KCd2InSe2S2 (Fmm2)

KCd2InSe2S2 was modelled from NaCd2InS4 (I-42m) by replacing 50% of the S by Se in an ordered pattern, then replacing Na by K.

Method
Structure relaxed by r2SCAN in our DFT code. Also run on that structure: the hybrid HSE06 (our DFT code) and LDA+SOC (GPAW). Relaxed separately: PBEsol (our DFT code).

Computing times, on virtual CPUs of a shared AMD EPYC server
Method | k-points | One run
r2SCAN (our DFT code) | 5×5×5 | 83 s on 1 CPU
PBEsol (our DFT code) | 5×5×5 | 50 s on 1 CPU
LDA+SOC (GPAW) | 5×5×5 | not given
r2SCAN+D3(BJ) (our DFT code) | 5×5×5 | 92 s on 1 CPU
rMS-RPBEl (VASP) | 5×5×5 | not given
HSE06 (our DFT code) | 3×3×3 | 59 s on 1 CPU
HSE12 (our DFT code) | 3×3×3 | 65 s on 1 CPU
One run is the wall time to compute the 8-atom cell from scratch, at fixed geometry with those k-points, plus any analysis of its bands, orbitals and charges, which differs between methods.

The formation energy's elemental references include the S8 molecule.

Structure
The crystal is orthorhombic (Fmm2). Its primitive cell in extended XYZ format, in Å:
8
Lattice="-3.2058 3.2058 5.1876 3.2058 -3.2058 5.1876 3.4653 3.4653 -5.1876" pbc="T T T"
K 0 0 0.51
Se 1.472 -1.472 3.661
Se -1.472 1.472 3.661
S 2.013 2.013 1.351
S 1.452 1.452 6.539
Cd 3.336 0.13 2.521
Cd 0.13 3.336 2.521
In 0 0 5.175

K has 2 S at 2.97 and 2 Se at 3.19 Å; Cd has 2 S at 2.58 and 2 Se at 2.71 Å; In has 2 S at 2.47 and 2 Se at 2.57 Å.

Properties
Band gap (eV): r2SCAN gives 1.40, HSE06 gives 1.89, PBEsol gives 0.98, LDA+SOC gives 0.68
Formation energy (eV/atom): r2SCAN gives −0.891, PBEsol gives −0.688
Volume per atom (Å³): r2SCAN gives 28.81, PBEsol gives 28.37
Mean static permittivity: r2SCAN gives 9.4
Bulk modulus (GPa): PBEsol gives 33
Harmonic-mean electron mass (m_e): r2SCAN gives 0.172, PBEsol gives 0.144
Harmonic-mean hole mass (m_e): r2SCAN gives 0.55, PBEsol gives 0.46
Long-wavelength refractive index: r2SCAN gives 2.33
Shear modulus (GPa): PBEsol gives 9

In r2SCAN the gap is direct; the valence edge is mainly Se p and S p.

Stability
At 0 K, r2SCAN finds no imaginary vibration at the zone centre.